Orthorhombic ZrTa3Ga2 from first principles

The starting structure is a calculated one from the Open Quantum Materials Database.

How was it computed?
We optimised the atoms and lattice with plane-wave r2SCAN, keeping the symmetry. For comparison we relaxed it with the hybrid HSE06.

Computing times, on virtual CPUs of a shared AMD EPYC server
Method | k-points | One run
r2SCAN | 9×9×9 | 1.9 min on 1 CPU
r2SCAN+SOC | 9×9×9 | 2.4 min on 2 CPUs
HSE06 | 7×7×7 | 85 s on 4 CPUs
HISS | 7×7×7 | 77 s on 4 CPUs
One run is the wall time to compute the 6-atom cell from scratch, at fixed geometry with those k-points, plus any analysis of its bands, orbitals and charges, which differs between methods.

The plasma energy is the unscreened one, from the bands' slopes on the Fermi surface, which was sampled on a fine grid of its own, and not on the k-mesh. It is not the plasmon's energy, which is shifted by transitions between bands. Among metals that have been measured, Drude fits to optical data mostly come within 10% of such values for simple and noble metals. They are up to about 40% lower for transition metals and their compounds, and lower still for strongly correlated ones. The mean over directions is a root mean square. Spin-orbit coupling can matter with Ta: in tests on metals with 5d elements, it lowered the plasma energy by 5% typically and 17% at most. The resistivity is only the part that phonons cause in a perfect, ordered crystal, by the Boltzmann equation with harmonic phonons and no thermal expansion. In tests, half of 74 compounds measured 1.1 to 2 times r2SCAN's value, or 1.2 to 2.1 times PBEsol's, in part from their defects. A quarter measured more, carbides often several times as much, and a few about a third less than was computed. Spin-orbit coupling is left out, and can matter with Ta: in tests with Ta, W, Re, Ir and Pt, leaving it out put the resistivity 4 to 36% low. The mean over directions is the inverse of the mean conductivity, and is near a polycrystal's value. HSE06 tends to make a metal's bands too wide and its moments too large, so a GGA is often nearer to measurement.

Where are the atoms?
The crystal is orthorhombic (Fmm2). Its primitive cell in fractional coordinates:
a, b, c = 6.373, 5.168, 5.219 Å; α, β, γ = 75.68°, 51.8°, 52.52°
Ga 0.4023 0.4023 0.0977
Ga 0.9023 0.9023 0.5977
Zr 0.0011 0.0011 0.9989
Ta 0.3142 0.3142 0.6858
Ta 0.8086 0.4995 0.5005
Ta 0.4995 0.8086 0.1914

What does the calculation predict?
Property | r2SCAN | HSE06
Formation energy (eV/atom) | −0.353 | −0.382
Volume per atom (Å³) | 17.48 | 17.50
Resistivity from phonons at 300 K (mean over directions), in μΩ cm | 43.7 | n/a
Drude plasma energy (mean over directions), in eV | 3.59 | n/a

It has no band gap in r2SCAN, and the states at the Fermi level are mainly Ta d and Zr d. It has none in HSE06 or HISS either.

What is known of its stability?
At 0 K, r2SCAN finds no imaginary vibration in a supercell of 48 atoms.